Trigonal Nb4W3C3N4 from first principles

The starting structure is that of NbN (P-6m2), with 3/7 of the Nb replaced by W and 3/7 of the N replaced by C in one ordered arrangement.

Our DFT code relaxed the cell in r2SCAN, with our DFT code's soft PAW datasets, plane waves to 500 eV, Gaussian smearing of 0.1 eV. A copy was also relaxed with PBEsol (our DFT code), the machine-learned potential PET-OMat-S and the hybrid HSE06 (our DFT code).

Computing times, on virtual CPUs of a shared AMD EPYC server
Method | k-points | One run
r2SCAN (our DFT code) | 12×12×2 | 89 s on 1 CPU
r2SCAN (VASP) | 12×12×2 | not given
PBEsol (our DFT code) | 12×12×2 | 41 s on 1 CPU
OFR2 (VASP) | 12×12×2 | not given
r2SCAN+rVV10 (our DFT code) | 12×12×2 | 59 s on 1 CPU
HSE06 (our DFT code) | 11×11×2 | 54 s on 6 CPUs
PET-OMat-S | n/a | under 1 s on 1 CPU
One run is the wall time to compute the 14-atom cell from scratch, at fixed geometry with those k-points, plus any analysis of its bands, orbitals and charges, which differs between methods.

The formation energy's elemental references include diamond-cubic C. HSE06 tends to make a metal's bands too wide and its moments too large, so a GGA is often nearer to measurement. The density of states is a broadened average over interpolated bands, and can be 20% or more from the value at the Fermi level itself.

Formation energy (eV/atom): r2SCAN gives −0.727, PBEsol gives −0.738, PET-OMat-S gives −0.616, HSE06 gives −0.680
Bulk modulus (GPa): PBEsol gives 356, PET-OMat-S gives 330, HSE06 gives 368
Density of states within 0.4 eV of E_F (states/eV per atom): r2SCAN gives 0.18, PBEsol gives 0.19, HSE06 gives 0.15
Shear modulus (GPa): PBEsol gives 235, PET-OMat-S gives 209, HSE06 gives 253

At 0 K, PBEsol finds no imaginary vibration at the zone centre.

The crystal is trigonal (P3m1). Its primitive cell in extended XYZ format, in Å:
14
Lattice="2.9392 0 0 -1.4696 2.5454 0 0 0 20.0576" pbc="T T T"
C 1.47 0.848 2.84
C 1.47 0.848 8.561
C 1.47 0.848 11.587
N 1.47 0.848 0.066
N 1.47 0.848 5.582
N 1.47 0.848 14.319
N 1.47 0.848 17.219
Nb 0 0 7.158
Nb 0 0 10.018
Nb 0 0 15.769
Nb 0 0 18.649
W 0 0 1.454
W 0 0 4.251
W 0 0 12.903